Relaxed structures: BaFBr

In BaFBr, every F atom was replaced by H or Cl. Each began in the structure of BaFBr, and the atoms and the lattice relaxed within its symmetry.

BaFBr (P4/nmm), relaxed in vdW-DF-cx (SIESTA):
{"group": "P4/nmm", "origin": 2, "cell": {"a": 4.448, "c": 7.408}, "sites": [["Ba", "2c", 0.25, 0.25, 0.807], ["Br", "2c", 0.25, 0.25, 0.354], ["F", "2a", 0.25, 0.75, 0]]}

BaHBr (P4/nmm), relaxed in PBE (VASP):
{"group": "P4/nmm", "origin": 2, "cell": {"a": 4.559, "c": 7.449}, "sites": [["Ba", "2c", 0.25, 0.25, 0.8073], ["Br", "2c", 0.25, 0.25, 0.3422], ["H", "2a", 0.25, 0.75, 0]]}

BaHBr (P4/nmm), relaxed in vdW-DF-cx (SIESTA):
{"group": "P4/nmm", "origin": 2, "cell": {"a": 4.495, "c": 7.252}, "sites": [["Ba", "2c", 0.25, 0.25, 0.8049], ["Br", "2c", 0.25, 0.25, 0.3435], ["H", "2a", 0.25, 0.75, 0]]}

BaClBr (P4/nmm), relaxed in PBE (VASP):
{"group": "P4/nmm", "origin": 2, "cell": {"a": 4.92, "c": 8.201}, "sites": [["Ba", "2c", 0.25, 0.25, 0.7673], ["Br", "2c", 0.25, 0.25, 0.3649], ["Cl", "2a", 0.25, 0.75, 0]]}

BaClBr (P4/nmm), relaxed in vdW-DF-cx (SIESTA):
{"group": "P4/nmm", "origin": 2, "cell": {"a": 4.76, "c": 8.085}, "sites": [["Ba", "2c", 0.25, 0.25, 0.7628], ["Br", "2c", 0.25, 0.25, 0.3591], ["Cl", "2a", 0.25, 0.75, 0]]}

BaHBr (P4/nmm), held on the lattice of BaFBr, relaxed in PBE (VASP):
{"group": "P4/nmm", "origin": 2, "cell": {"a": 4.538, "c": 7.591}, "sites": [["Ba", "2c", 0.25, 0.25, 0.807], ["Br", "2c", 0.25, 0.25, 0.3432], ["H", "2a", 0.25, 0.75, 0]]}

BaHBr (P4/nmm), held on the lattice of BaFBr, relaxed in vdW-DF-cx (SIESTA):
{"group": "P4/nmm", "origin": 2, "cell": {"a": 4.447, "c": 7.41}, "sites": [["Ba", "2c", 0.25, 0.25, 0.8036], ["Br", "2c", 0.25, 0.25, 0.347], ["H", "2a", 0.25, 0.75, 0]]}
